Relaxed structures: Cu2HgGeS4

In Cu2HgGeS4, one Cu atom in 8 was replaced by Zn, Cd or Pb. All runs used one cell of 32 atoms, in which the atoms and the lattice relaxed.

Zn substituting for Cu in Cu2HgGeS4 (I-42m), 1 in 8, relaxed in r2SCAN:
{"group": "I-4", "cell": {"a": 7.889, "c": 20.818}, "sites": [["Cu", "2a", 0, 0, 0], ["Cu", "2b", 0, 0, 0.5], ["Cu", "2c", 0, 0.5, 0.25], ["Cu", "4e", 0, 0, 0.2483], ["Cu", "4f", 0, 0.5, 0.0009], ["Ge", "8g", 0.2474, 0.2479, 0.1244], ["Hg", "8g", 0.2402, 0.749, 0.1218], ["S", "8g", 0.0221, 0.2459, 0.691], ["S", "8g", 0.025, 0.7493, 0.9436], ["S", "8g", 0.0264, 0.2505, 0.1934], ["S", "8g", 0.0276, 0.7511, 0.4429], ["Zn", "2d", 0, 0.5, 0.75]]}

Zn substituting for Cu in Cu2HgGeS4 (I-42m), 1 in 8, relaxed in PBEsol:
{"group": "I-4", "cell": {"a": 7.793, "c": 20.874}, "sites": [["Cu", "2a", 0, 0, 0], ["Cu", "2b", 0, 0, 0.5], ["Cu", "2c", 0, 0.5, 0.25], ["Cu", "4e", 0, 0, 0.2482], ["Cu", "4f", 0, 0.5, 0.0009], ["Ge", "8g", 0.2465, 0.2482, 0.1241], ["Hg", "8g", 0.2418, 0.7497, 0.1225], ["S", "8g", 0.0195, 0.2444, 0.6915], ["S", "8g", 0.0216, 0.7493, 0.9445], ["S", "8g", 0.0225, 0.2507, 0.1941], ["S", "8g", 0.0236, 0.751, 0.4438], ["Zn", "2d", 0, 0.5, 0.75]]}

Cd substituting for Cu in Cu2HgGeS4 (I-42m), 1 in 8, relaxed in r2SCAN:
{"group": "I-4", "cell": {"a": 7.934, "c": 20.91}, "sites": [["Cd", "2d", 0, 0.5, 0.75], ["Cu", "2a", 0, 0, 0], ["Cu", "2b", 0, 0, 0.5], ["Cu", "2c", 0, 0.5, 0.25], ["Cu", "4e", 0, 0, 0.2467], ["Cu", "4f", 0, 0.5, 0.5017], ["Ge", "8g", 0.2455, 0.2526, 0.1229], ["Hg", "8g", 0.2357, 0.7482, 0.1203], ["S", "8g", 0.0222, 0.2305, 0.686], ["S", "8g", 0.0264, 0.7481, 0.4452], ["S", "8g", 0.0267, 0.7508, 0.943], ["S", "8g", 0.0277, 0.2511, 0.1931]]}

Cd substituting for Cu in Cu2HgGeS4 (I-42m), 1 in 8, relaxed in PBEsol:
{"group": "I-4", "cell": {"a": 7.835, "c": 20.968}, "sites": [["Cd", "2d", 0, 0.5, 0.75], ["Cu", "2a", 0, 0, 0], ["Cu", "2b", 0, 0, 0.5], ["Cu", "2c", 0, 0.5, 0.25], ["Cu", "4e", 0, 0, 0.2467], ["Cu", "4f", 0, 0.5, 0.5015], ["Ge", "8g", 0.2446, 0.2523, 0.1226], ["Hg", "8g", 0.2371, 0.7487, 0.121], ["S", "8g", 0.0194, 0.2295, 0.6866], ["S", "8g", 0.0227, 0.7484, 0.4459], ["S", "8g", 0.0228, 0.7507, 0.944], ["S", "8g", 0.0236, 0.2513, 0.1939]]}

Pb substituting for Cu in Cu2HgGeS4 (I-42m), 1 in 8, relaxed in r2SCAN:
{"group": "I-4", "cell": {"a": 7.99, "c": 21.063}, "sites": [["Cu", "2a", 0, 0, 0], ["Cu", "2b", 0, 0, 0.5], ["Cu", "2c", 0, 0.5, 0.25], ["Cu", "4e", 0, 0, 0.2448], ["Cu", "4f", 0, 0.5, 0.5054], ["Ge", "8g", 0.2406, 0.742, 0.3796], ["Hg", "8g", 0.2331, 0.7469, 0.1188], ["Pb", "2d", 0, 0.5, 0.75], ["S", "8g", 0.0245, 0.7435, 0.4486], ["S", "8g", 0.0247, 0.2093, 0.6786], ["S", "8g", 0.0291, 0.2524, 0.1925], ["S", "8g", 0.0294, 0.7531, 0.9422]]}

Pb substituting for Cu in Cu2HgGeS4 (I-42m), 1 in 8, relaxed in PBEsol:
{"group": "I-4", "cell": {"a": 7.869, "c": 21.228}, "sites": [["Cu", "2a", 0, 0, 0], ["Cu", "2b", 0, 0, 0.5], ["Cu", "2c", 0, 0.5, 0.25], ["Cu", "4e", 0, 0, 0.2446], ["Cu", "4f", 0, 0.5, 0.5051], ["Ge", "8g", 0.2407, 0.2589, 0.1202], ["Hg", "8g", 0.2344, 0.748, 0.1197], ["Pb", "2d", 0, 0.5, 0.75], ["S", "8g", 0.0197, 0.7442, 0.449], ["S", "8g", 0.0216, 0.2074, 0.6789], ["S", "8g", 0.0237, 0.2526, 0.1933], ["S", "8g", 0.0245, 0.7531, 0.9433]]}
